Relaxed structures: LaCuO3

In LaCuO3, one Cu atom in 8 was replaced by Al, Ge or Te. All runs used one cell of 40 atoms, in which the atoms and the lattice relaxed.

Al substituting for Cu in LaCuO3 (R-3c), 1 in 8, relaxed in r2SCAN:
{"group": "R-3", "cell": {"a": 10.95, "c": 13.187}, "sites": [["Al", "3a", 0, 0, 0], ["Cu", "3b", 0, 0, 0.5], ["Cu", "9d", 0, 0.5, 0.5], ["Cu", "9e", 0, 0.5, 0], ["La", "6c", 0, 0, 0.2503], ["La", "18f", 0.0014, 0.5012, 0.25], ["O", "18f", 0.0015, 0.7272, 0.7478], ["O", "18f", 0.0021, 0.7745, 0.2488], ["O", "18f", 0.0556, 0.8926, 0.918], ["O", "18f", 0.0624, 0.167, 0.4168]]}

Al substituting for Cu in LaCuO3 (R-3c), 1 in 8, relaxed in PBEsol:
{"group": "R-3", "cell": {"a": 10.915, "c": 13.065}, "sites": [["Al", "3a", 0, 0, 0], ["Cu", "3b", 0, 0, 0.5], ["Cu", "9d", 0, 0.5, 0.5], ["Cu", "9e", 0, 0.5, 0], ["La", "6c", 0, 0, 0.2509], ["La", "18f", 0.0015, 0.5013, 0.2499], ["O", "18f", 0.0014, 0.725, 0.7478], ["O", "18f", 0.0019, 0.7764, 0.249], ["O", "18f", 0.0544, 0.891, 0.9178], ["O", "18f", 0.0603, 0.167, 0.4168]]}

Ge substituting for Cu in LaCuO3 (R-3c), 1 in 8, relaxed in r2SCAN:
{"group": "R-3", "cell": {"a": 10.991, "c": 13.219}, "sites": [["Cu", "3b", 0, 0, 0.5], ["Cu", "9d", 0, 0.5, 0.5], ["Cu", "9e", 0, 0.5, 0], ["Ge", "3a", 0, 0, 0], ["La", "6c", 0, 0, 0.2499], ["La", "18f", 0.0068, 0.5017, 0.2503], ["O", "18f", 0.0026, 0.7753, 0.2469], ["O", "18f", 0.0046, 0.7288, 0.7459], ["O", "18f", 0.0457, 0.8872, 0.9186], ["O", "18f", 0.0661, 0.167, 0.4171]]}

Ge substituting for Cu in LaCuO3 (R-3c), 1 in 8, relaxed in PBEsol:
{"group": "R-3", "cell": {"a": 10.953, "c": 13.106}, "sites": [["Cu", "3b", 0, 0, 0.5], ["Cu", "9d", 0, 0.5, 0.5], ["Cu", "9e", 0, 0.5, 0], ["Ge", "3a", 0, 0, 0], ["La", "6c", 0, 0, 0.2502], ["La", "18f", 0.0076, 0.5018, 0.2504], ["O", "18f", 0.0029, 0.7771, 0.2468], ["O", "18f", 0.0049, 0.7273, 0.7453], ["O", "18f", 0.0445, 0.8851, 0.9179], ["O", "18f", 0.0651, 0.1671, 0.4172]]}

Te substituting for Cu in LaCuO3 (R-3c), 1 in 8, relaxed in r2SCAN:
{"group": "R-3", "cell": {"a": 11.163, "c": 13.295}, "sites": [["Cu", "3b", 0, 0, 0.5], ["Cu", "9d", 0, 0.5, 0.5], ["Cu", "9e", 0, 0.5, 0], ["La", "6c", 0, 0, 0.2519], ["La", "18f", 0.0196, 0.5002, 0.2518], ["O", "18f", 0.0008, 0.7788, 0.2441], ["O", "18f", 0.0152, 0.732, 0.7416], ["O", "18f", 0.021, 0.8725, 0.9171], ["O", "18f", 0.0716, 0.1682, 0.4174], ["Te", "3a", 0, 0, 0]]}

Te substituting for Cu in LaCuO3 (R-3c), 1 in 8, relaxed in PBEsol:
{"group": "R-3", "cell": {"a": 11.107, "c": 13.186}, "sites": [["Cu", "3b", 0, 0, 0.5], ["Cu", "9d", 0, 0.5, 0.5], ["Cu", "9e", 0, 0.5, 0], ["La", "6c", 0, 0, 0.2528], ["La", "18f", 0.0202, 0.5001, 0.2518], ["O", "18f", 0.0019, 0.7802, 0.2447], ["O", "18f", 0.0143, 0.7313, 0.7403], ["O", "18f", 0.0225, 0.8715, 0.9158], ["O", "18f", 0.0706, 0.1676, 0.4177], ["Te", "3a", 0, 0, 0]]}
